Relaxed structures: Co3Ag3Cu

Films of Co3Ag3Cu with (11-20) faces were cut to different thicknesses. Each has the bulk's composition, and bare surfaces. The in-plane lattice was held at the bulk's, and all atoms relaxed.

Co3Ag3Cu (R3m), spin-polarized, relaxed in r2SCAN:
{"group": "R3m", "cell": {"a": 2.688, "c": 46.534}, "sites": [["Ag", "3a", 0, 0, 0.4279], ["Ag", "3a", 0, 0, 0.8596], ["Ag", "3a", 0, 0, 0.998], ["Co", "3a", 0, 0, 0.1438], ["Co", "3a", 0, 0, 0.2817], ["Co", "3a", 0, 0, 0.5761], ["Cu", "3a", 0, 0, 0.7129]]}

The (11-20) surface of Co3Ag3Cu (R3m), 4.0 Å film, spin-polarized, relaxed in PBEsol:
21
Lattice="15.2942 0.001 0 -0.4655 4.5963 0 0 0 15.6676" pbc="T T F"
Ag 10.873 0.362 6.403
Ag -0.135 2.295 6.393
Ag 6.177 2.936 6.406
Cu 12.796 3.638 6.635
Co 2.244 0.919 6.744
Co 3.754 4.267 6.743
Co 8.546 1.67 6.786
Ag 6.389 0.627 7.834
Cu 13.029 1.339 7.834
Co 4.022 1.937 7.834
Ag 10.728 2.68 7.834
Co 1.975 3.267 7.834
Co 8.297 3.955 7.834
Ag -0.426 4.589 7.834
Co 2.244 0.919 8.924
Co 8.546 1.67 8.881
Co 3.754 4.267 8.925
Cu 12.796 3.638 9.033
Ag 10.873 0.362 9.264
Ag -0.135 2.295 9.275
Ag 6.177 2.936 9.262

The (11-20) surface of Co3Ag3Cu (R3m), 4.0 Å film, spin-polarized, relaxed in r2SCAN:
21
Lattice="15.5888 0.0189 0 -0.4691 4.6319 0 0 0 15.6676" pbc="T T F"
Ag 11.134 0.389 6.379
Ag -0.152 2.297 6.378
Ag 6.272 2.928 6.372
Cu 13.045 3.68 6.643
Co 2.281 0.998 6.732
Co 3.797 4.358 6.74
Co 8.727 1.643 6.755
Ag 6.526 0.609 7.834
Cu 13.293 1.367 7.834
Co 4.107 2.022 7.834
Ag 10.925 2.712 7.834
Co 2.041 3.254 7.834
Co 8.455 3.963 7.834
Ag -0.413 4.608 7.834
Co 2.281 0.998 8.936
Co 8.727 1.643 8.913
Co 3.797 4.358 8.928
Cu 13.045 3.68 9.025
Ag 11.134 0.389 9.289
Ag -0.152 2.297 9.289
Ag 6.272 2.928 9.295

The (11-20) surface of Co3Ag3Cu (R3m), 5.3 Å film, spin-polarized, relaxed in PBEsol:
28
Lattice="15.2942 0.001 0 -0.4655 4.5963 0 0 0 17.0014" pbc="T T F"
Ag 10.873 0.429 6.367
Ag -0.116 2.255 6.357
Ag 6.135 2.914 6.39
Cu 12.797 3.641 6.688
Co 2.251 0.889 6.882
Co 3.747 4.251 6.89
Co 8.533 1.735 6.992
Cu 13.033 1.343 7.744
Ag 6.408 0.615 7.767
Co 4.013 1.959 7.816
Ag 10.727 2.743 7.764
Co 1.965 3.184 7.818
Co 8.331 3.98 7.775
Ag -0.422 4.539 7.76
Ag 10.959 0.445 9.237
Co 2.198 0.886 9.184
Co 8.563 1.681 9.227
Ag -0.19 2.241 9.241
Ag 6.175 2.913 9.234
Co 3.781 4.258 9.186
Cu 12.8 3.641 9.257
Co 8.3 4.034 10.009
Co 3.98 1.953 10.112
Co 2.018 3.187 10.12
Cu 13.029 1.343 10.313
Ag 6.368 0.616 10.612
Ag 10.64 2.728 10.634
Ag -0.349 4.553 10.644

The (11-20) surface of Co3Ag3Cu (R3m), 5.3 Å film, spin-polarized, relaxed in r2SCAN:
28
Lattice="15.5888 0.0189 0 -0.4691 4.6319 0 0 0 17.0014" pbc="T T F"
Ag -0.153 2.295 6.336
Ag 11.084 0.318 6.351
Ag 6.285 3.022 6.364
Cu 13.035 3.653 6.735
Co 8.731 1.73 6.838
Co 2.279 1.031 6.91
Co 3.824 4.255 6.919
Ag 6.536 0.702 7.739
Cu 13.282 1.332 7.731
Ag -0.435 4.604 7.744
Co 4.112 2.008 7.793
Ag 10.949 2.649 7.752
Co 1.983 3.288 7.798
Co 8.504 3.966 7.836
Ag 11.183 0.333 9.249
Co 2.217 0.972 9.203
Co 8.738 1.65 9.166
Co 3.877 4.324 9.208
Ag -0.2 2.288 9.257
Ag 6.302 3.018 9.262
Cu 13.048 3.648 9.271
Co 4.058 1.939 10.082
Co 2.045 3.347 10.091
Co 8.496 4.046 10.163
Cu 13.269 1.337 10.266
Ag 6.52 0.706 10.637
Ag 10.849 2.634 10.65
Ag -0.388 4.611 10.665

The (11-20) surface of Co3Ag3Cu (R3m), 6.7 Å film, spin-polarized, relaxed in PBEsol:
35
Lattice="15.2942 0.001 0 -0.4655 4.5963 0 0 0 18.3352" pbc="T T F"
Ag 10.826 0.389 6.342
Ag -0.09 2.279 6.337
Ag 6.126 2.911 6.364
Cu 12.804 3.643 6.679
Co 2.27 0.932 6.878
Co 8.519 1.712 6.945
Co 3.724 4.241 6.883
Ag 6.39 0.611 7.733
Ag 10.72 2.713 7.723
Ag -0.399 4.559 7.729
Cu 13.028 1.335 7.784
Co 4.017 1.955 7.932
Co 1.984 3.213 7.924
Co 8.322 3.979 7.936
Ag 10.942 0.423 9.168
Co 2.227 0.928 9.168
Co 8.565 1.699 9.168
Ag -0.2 2.246 9.168
Ag 6.203 2.924 9.168
Cu 12.799 3.645 9.168
Co 3.781 4.24 9.168
Co 4.017 1.955 10.404
Co 1.984 3.213 10.411
Co 8.322 3.979 10.399
Ag 6.39 0.611 10.602
Cu 13.028 1.335 10.552
Ag 10.72 2.713 10.612
Ag -0.399 4.559 10.606
Co 8.519 1.712 11.39
Co 2.27 0.932 11.457
Co 3.724 4.241 11.452
Cu 12.804 3.643 11.656
Ag 10.826 0.389 11.993
Ag -0.09 2.279 11.998
Ag 6.126 2.911 11.971

The (11-20) surface of Co3Ag3Cu (R3m), 6.7 Å film, spin-polarized, relaxed in r2SCAN:
35
Lattice="15.5888 0.0189 0 -0.4691 4.6319 0 0 0 18.3352" pbc="T T F"
Ag 11.076 0.351 6.3
Ag -0.151 2.289 6.297
Ag 6.263 2.952 6.323
Cu 13.044 3.667 6.7
Co 2.26 1.046 6.891
Co 8.713 1.703 6.861
Co 3.793 4.331 6.874
Ag 6.533 0.645 7.715
Ag 10.935 2.68 7.709
Ag -0.414 4.587 7.705
Cu 13.29 1.338 7.806
Co 4.08 1.994 7.908
Co 2.036 3.287 7.937
Co 8.502 4 7.914
Ag 11.189 0.368 9.168
Co 2.261 0.951 9.168
Co 8.74 1.673 9.168
Ag -0.184 2.258 9.168
Ag 6.302 2.976 9.168
Cu 13.062 3.636 9.168
Co 3.862 4.372 9.168
Co 4.08 1.994 10.427
Co 2.036 3.287 10.398
Co 8.502 4 10.421
Cu 13.29 1.338 10.529
Ag 6.533 0.645 10.62
Ag 10.935 2.68 10.626
Ag -0.414 4.587 10.63
Co 2.26 1.046 11.444
Co 8.713 1.703 11.474
Co 3.793 4.331 11.461
Cu 13.044 3.667 11.635
Ag 11.076 0.351 12.035
Ag -0.151 2.289 12.039
Ag 6.263 2.952 12.012
